Relaxed structures: InSb

One point defect at a time was put into InSb: In vacancy; Sb vacancy. The perfect cell has 32 atoms. Its lattice was held, and the atoms relaxed.

A neutral Sb vacancy in InSb (F-43m), 32-atom cell, spin-polarized, relaxed in r2SCAN (VASP):
{"group": "I-43m", "cell": {"a": 13.115}, "sites": [["In", "8c", 0.1096, 0.1096, 0.1096], ["In", "24g", 0.1262, 0.3734, 0.3734], ["Sb", "6b", 0, 0, 0.5], ["Sb", "24g", 0.0009, 0.246, 0.246]]}

A neutral Sb vacancy in InSb (F-43m), 32-atom cell, spin-polarized, relaxed in PBEsol (VASP):
{"group": "I-43m", "cell": {"a": 13.044}, "sites": [["In", "8c", 0.1065, 0.1065, 0.1065], ["In", "24g", 0.1267, 0.1267, 0.6268], ["Sb", "6b", 0, 0, 0.5], ["Sb", "24g", 0.0018, 0.2452, 0.2452]]}
